Relaxed structures: Mg3La4

One point defect at a time was put into Mg3La4: Mg vacancy (site 1 of 2); Mg vacancy (site 2 of 2); La vacancy (14-fold site). The perfect cell has 28 atoms. Its lattice was held, and the atoms relaxed.

Mg3La4 (Cmmm), relaxed in r2SCAN:
{"group": "Cmmm", "cell": {"a": 6.177, "b": 10.694, "c": 6.82}, "sites": [["La", "4i", 0, 0.3338, 0], ["La", "4k", 0, 0, 0.2362], ["Mg", "2c", 0, 0.5, 0.5], ["Mg", "4f", 0.25, 0.25, 0.5]]}

A neutral Mg vacancy (site 1 of 2) in Mg3La4 (Cmmm), 28-atom cell, relaxed in r2SCAN:
{"group": "Fmmm", "cell": {"a": 12.354, "b": 13.64, "c": 21.388}, "sites": [["La", "16j", 0.25, 0.25, 0.1666], ["La", "16m", 0, 0.1222, 0.2448], ["La", "16m", 0, 0.2452, 0.0876], ["La", "16o", 0.2325, 0.1413, 0.5], ["Mg", "4b", 0, 0, 0.5], ["Mg", "8d", 0.25, 0, 0.25], ["Mg", "16n", 0.1235, 0, 0.3745], ["Mg", "16n", 0.1282, 0, 0.1192]]}

A neutral Mg vacancy (site 1 of 2) in Mg3La4 (Cmmm), 28-atom cell, relaxed in PBEsol:
{"group": "Fmmm", "cell": {"a": 12.169, "b": 13.145, "c": 21.093}, "sites": [["La", "16j", 0.25, 0.25, 0.1651], ["La", "16m", 0, 0.1356, 0.2442], ["La", "16m", 0, 0.2455, 0.4167], ["La", "16o", 0.2472, 0.1377, 0.5], ["Mg", "4b", 0, 0, 0.5], ["Mg", "8d", 0.25, 0, 0.25], ["Mg", "16n", 0.1238, 0, 0.1206], ["Mg", "16n", 0.1247, 0, 0.3736]]}

A neutral Mg vacancy (site 2 of 2) in Mg3La4 (Cmmm), 28-atom cell, relaxed in r2SCAN:
{"group": "C2/m", "cell": {"a": 12.354, "b": 13.64, "c": 12.35, "beta": 120.01}, "sites": [["La", "8j", 0.0014, 0.1291, 0.2515], ["La", "8j", 0.0041, 0.3768, 0.7379], ["La", "8j", 0.1616, 0.2547, 0.0759], ["La", "8j", 0.1763, 0.2435, 0.5914], ["Mg", "2a", 0, 0, 0], ["Mg", "2b", 0, 0.5, 0], ["Mg", "2c", 0, 0, 0.5], ["Mg", "4i", 0.2438, 0, 0.2481], ["Mg", "4i", 0.2455, 0.5, 0.2492], ["Mg", "4i", 0.2493, 0.5, 0.9985], ["Mg", "4i", 0.2493, 0, 0.4967]]}

A neutral Mg vacancy (site 2 of 2) in Mg3La4 (Cmmm), 28-atom cell, relaxed in PBEsol:
{"group": "C2/m", "cell": {"a": 12.169, "b": 13.145, "c": 12.176, "beta": 119.98}, "sites": [["La", "8j", 0.0061, 0.3625, 0.2515], ["La", "8j", 0.0066, 0.1365, 0.7549], ["La", "8j", 0.166, 0.2514, 0.5835], ["La", "8j", 0.1709, 0.2451, 0.085], ["Mg", "2a", 0, 0, 0], ["Mg", "2c", 0, 0, 0.5], ["Mg", "2d", 0, 0.5, 0.5], ["Mg", "4i", 0.2405, 0.5, 0.9974], ["Mg", "4i", 0.2471, 0.5, 0.2465], ["Mg", "4i", 0.2477, 0, 0.4982], ["Mg", "4i", 0.2479, 0.5, 0.7507]]}

A neutral La vacancy (14-fold site) in Mg3La4 (Cmmm), 28-atom cell, relaxed in r2SCAN:
{"group": "Fmm2", "cell": {"a": 12.354, "b": 21.388, "c": 13.64}, "sites": [["La", "4a", 0, 0, 0.0036], ["La", "4a", 0, 0, 0.3759], ["La", "4a", 0, 0, 0.6323], ["La", "8b", 0.25, 0.25, 0.1181], ["La", "8b", 0.25, 0.25, 0.3903], ["La", "8c", 0, 0.1621, 0.5042], ["La", "8c", 0, 0.1684, 0.0041], ["La", "16e", 0.2451, 0.0796, 0.5042], ["Mg", "8c", 0, 0.25, 0.2541], ["Mg", "8d", 0.2496, 0, 0.7548], ["Mg", "16e", 0.1244, 0.1234, 0.7641], ["Mg", "16e", 0.1244, 0.1233, 0.2441]]}

A neutral La vacancy (14-fold site) in Mg3La4 (Cmmm), 28-atom cell, relaxed in PBEsol:
{"group": "Fmm2", "cell": {"a": 12.169, "b": 21.093, "c": 13.145}, "sites": [["La", "4a", 0, 0, 0.0041], ["La", "4a", 0, 0, 0.3781], ["La", "4a", 0, 0, 0.6301], ["La", "8b", 0.25, 0.25, 0.1166], ["La", "8b", 0.25, 0.25, 0.3917], ["La", "8c", 0, 0.1629, 0.5041], ["La", "8c", 0, 0.1681, 0.0042], ["La", "16e", 0.245, 0.0803, 0.5042], ["Mg", "8c", 0, 0.25, 0.7542], ["Mg", "8d", 0.25, 0, 0.2541], ["Mg", "16e", 0.1243, 0.1233, 0.7635], ["Mg", "16e", 0.1243, 0.1233, 0.2449]]}
